Hexagonal Ru2P from first principles

The starting structure is that of Fe2P (P-62m), with Fe replaced by Ru.

How was it computed?
PBEsol: plane-wave DFT (VASP), gave the structure
SevenNet-l3i5: machine-learned potential, relaxed for itself
r2SCAN: meta-GGA DFT (GPAW), at the PBEsol geometry

Computing times, on virtual CPUs of a shared server
Method | k-points | One run
PBEsol (VASP) | 7×7×9 | not given
r2SCAN (GPAW) | 7×7×9 | 2 min on 8 CPUs
SevenNet-l3i5 | n/a | under 1 s on 1 CPU
One run is the wall time to compute the 9-atom cell from scratch, at fixed geometry with those k-points, plus any analysis of its bands, orbitals and charges, which differs between methods.

The density of states is a broadened average over interpolated bands, and can be 20% or more from the value at the Fermi level itself. The formation energy's elemental references include orthorhombic P.

Where are the atoms?
The crystal is hexagonal (P-62m). Its primitive cell in extended XYZ format, in Å:
9
Lattice="5.9771 0 0 -2.9886 5.1763 0 0 0 3.7727" pbc="T T T"
P 2.989 1.725 0
P 0 3.451 0
P 0 0 1.886
Ru 3.653 0 1.886
Ru 1.162 2.013 1.886
Ru -1.827 3.164 1.886
Ru -0.791 1.37 0
Ru 2.197 3.806 0
Ru 1.582 0 0

What is known of its stability?
At 0 K, SevenNet-l3i5 finds it unstable, with imaginary vibration at the zone centre (down to 59i cm⁻¹).

What does the calculation predict?
Method | Formation energy (eV/atom) | Volume per atom (Å³) | Bulk modulus (GPa) | Density of states at E_F (states/eV per atom)
PBEsol | −0.407 | 12.97 | n/a | 0.92
SevenNet-l3i5 | −0.419 | 13.47 | 252 | n/a
r2SCAN | n/a | n/a | n/a | 0.79

It has no band gap in PBEsol, and the states at the Fermi level are mainly Ru d.